Relaxed structures: Al2MoO6

In Al2MoO6, one Mo atom in 4 was replaced by V or Ta. All runs used one cell of 36 atoms, in which the atoms and the lattice relaxed.

Al2MoO6 (P42/mnm), relaxed in r2SCAN (VASP):
{"group": "P4_2/mnm", "cell": {"a": 4.485, "c": 8.575}, "sites": [["Al", "4e", 0, 0, 0.3359], ["Mo", "2a", 0, 0, 0], ["O", "4f", 0.1947, 0.8053, 0.5], ["O", "8j", 0.1983, 0.8017, 0.1664]]}

Al2MoO6 (P42/mnm), relaxed in rMS-RPBEl (VASP):
{"group": "P4_2/mnm", "cell": {"a": 4.535, "c": 8.624}, "sites": [["Al", "4e", 0, 0, 0.3362], ["Mo", "2a", 0, 0, 0], ["O", "4f", 0.1951, 0.8049, 0.5], ["O", "8j", 0.1974, 0.8026, 0.1657]]}

V substituting for Mo in Al2MoO6 (P42/mnm), 1 in 4, relaxed in r2SCAN (VASP):
{"group": "Immm", "cell": {"a": 6.313, "b": 6.328, "c": 17.093}, "sites": [["Al", "4i", 0, 0, 0.1641], ["Al", "4i", 0, 0, 0.3312], ["Al", "4j", 0, 0.5, 0.081], ["Al", "4j", 0, 0.5, 0.4184], ["Mo", "2c", 0, 0, 0.5], ["Mo", "4j", 0, 0.5, 0.2497], ["O", "4g", 0, 0.3026, 0], ["O", "4h", 0, 0.3038, 0.5], ["O", "8l", 0, 0.3007, 0.3336], ["O", "8l", 0, 0.3017, 0.1667], ["O", "8m", 0.1944, 0, 0.2488], ["O", "8m", 0.1972, 0, 0.0812], ["O", "8m", 0.1989, 0, 0.4164], ["V", "2a", 0, 0, 0]]}

V substituting for Mo in Al2MoO6 (P42/mnm), 1 in 4, relaxed in PBEsol (VASP):
{"group": "Immm", "cell": {"a": 6.322, "b": 6.34, "c": 17.087}, "sites": [["Al", "4i", 0, 0, 0.1641], ["Al", "4i", 0, 0, 0.3312], ["Al", "4j", 0, 0.5, 0.081], ["Al", "4j", 0, 0.5, 0.4183], ["Mo", "2c", 0, 0, 0.5], ["Mo", "4j", 0, 0.5, 0.2497], ["O", "4g", 0, 0.3019, 0], ["O", "4h", 0, 0.3031, 0.5], ["O", "8l", 0, 0.3006, 0.3333], ["O", "8l", 0, 0.3015, 0.167], ["O", "8m", 0.1951, 0, 0.2488], ["O", "8m", 0.1974, 0, 0.0808], ["O", "8m", 0.199, 0, 0.4167], ["V", "2a", 0, 0, 0]]}

V substituting for Mo in Al2MoO6 (P42/mnm), 1 in 4, relaxed in rMS-RPBEl (VASP):
{"group": "Immm", "cell": {"a": 6.38, "b": 6.4, "c": 17.202}, "sites": [["Al", "4i", 0, 0, 0.1643], ["Al", "4i", 0, 0, 0.3311], ["Al", "4j", 0, 0.5, 0.0809], ["Al", "4j", 0, 0.5, 0.4184], ["Mo", "2c", 0, 0, 0.5], ["Mo", "4j", 0, 0.5, 0.2497], ["O", "4g", 0, 0.3026, 0], ["O", "4h", 0, 0.3034, 0.5], ["O", "8l", 0, 0.3016, 0.3332], ["O", "8l", 0, 0.3027, 0.1672], ["O", "8m", 0.1948, 0, 0.2489], ["O", "8m", 0.1964, 0, 0.0811], ["O", "8m", 0.198, 0, 0.4169], ["V", "2a", 0, 0, 0]]}

Ta substituting for Mo in Al2MoO6 (P42/mnm), 1 in 4, relaxed in r2SCAN (VASP):
{"group": "Immm", "cell": {"a": 6.328, "b": 6.378, "c": 17.243}, "sites": [["Al", "4i", 0, 0, 0.1674], ["Al", "4i", 0, 0, 0.332], ["Al", "4j", 0, 0.5, 0.0813], ["Al", "4j", 0, 0.5, 0.417], ["Mo", "2c", 0, 0, 0.5], ["Mo", "4j", 0, 0.5, 0.2497], ["O", "4g", 0, 0.3095, 0], ["O", "4h", 0, 0.3046, 0.5], ["O", "8l", 0, 0.2999, 0.3315], ["O", "8l", 0, 0.3033, 0.1669], ["O", "8m", 0.1941, 0, 0.2503], ["O", "8m", 0.1975, 0, 0.4166], ["O", "8m", 0.2035, 0, 0.0872], ["Ta", "2a", 0, 0, 0]]}

Ta substituting for Mo in Al2MoO6 (P42/mnm), 1 in 4, relaxed in PBEsol (VASP):
{"group": "Immm", "cell": {"a": 6.337, "b": 6.388, "c": 17.243}, "sites": [["Al", "4i", 0, 0, 0.1674], ["Al", "4i", 0, 0, 0.3321], ["Al", "4j", 0, 0.5, 0.0814], ["Al", "4j", 0, 0.5, 0.4171], ["Mo", "2c", 0, 0, 0.5], ["Mo", "4j", 0, 0.5, 0.2497], ["O", "4g", 0, 0.3089, 0], ["O", "4h", 0, 0.3039, 0.5], ["O", "8l", 0, 0.2997, 0.3312], ["O", "8l", 0, 0.3031, 0.1672], ["O", "8m", 0.1948, 0, 0.2504], ["O", "8m", 0.1978, 0, 0.417], ["O", "8m", 0.2036, 0, 0.0869], ["Ta", "2a", 0, 0, 0]]}

Ta substituting for Mo in Al2MoO6 (P42/mnm), 1 in 4, relaxed in rMS-RPBEl (VASP):
{"group": "Immm", "cell": {"a": 6.394, "b": 6.447, "c": 17.346}, "sites": [["Al", "4i", 0, 0, 0.1673], ["Al", "4i", 0, 0, 0.3319], ["Al", "4j", 0, 0.5, 0.0812], ["Al", "4j", 0, 0.5, 0.4172], ["Mo", "2c", 0, 0, 0.5], ["Mo", "4j", 0, 0.5, 0.2497], ["O", "4g", 0, 0.3088, 0], ["O", "4h", 0, 0.3041, 0.5], ["O", "8l", 0, 0.3008, 0.3311], ["O", "8l", 0, 0.3044, 0.1672], ["O", "8m", 0.1944, 0, 0.2503], ["O", "8m", 0.1967, 0, 0.4171], ["O", "8m", 0.2026, 0, 0.0867], ["Ta", "2a", 0, 0, 0]]}

Ta substituting for Mo in Al2MoO6 (P42/mnm), 1 in 4, relaxed in HSE06 (VASP):
{"group": "Immm", "cell": {"a": 6.319, "b": 6.373, "c": 17.197}, "sites": [["Al", "4i", 0, 0, 0.1675], ["Al", "4i", 0, 0, 0.3319], ["Al", "4j", 0, 0.5, 0.0812], ["Al", "4j", 0, 0.5, 0.4171], ["Mo", "2c", 0, 0, 0.5], ["Mo", "4j", 0, 0.5, 0.2497], ["O", "4g", 0, 0.309, 0], ["O", "4h", 0, 0.3034, 0.5], ["O", "8l", 0, 0.301, 0.3307], ["O", "8l", 0, 0.3046, 0.1675], ["O", "8m", 0.1952, 0, 0.2504], ["O", "8m", 0.1963, 0, 0.4173], ["O", "8m", 0.2031, 0, 0.087], ["Ta", "2a", 0, 0, 0]]}
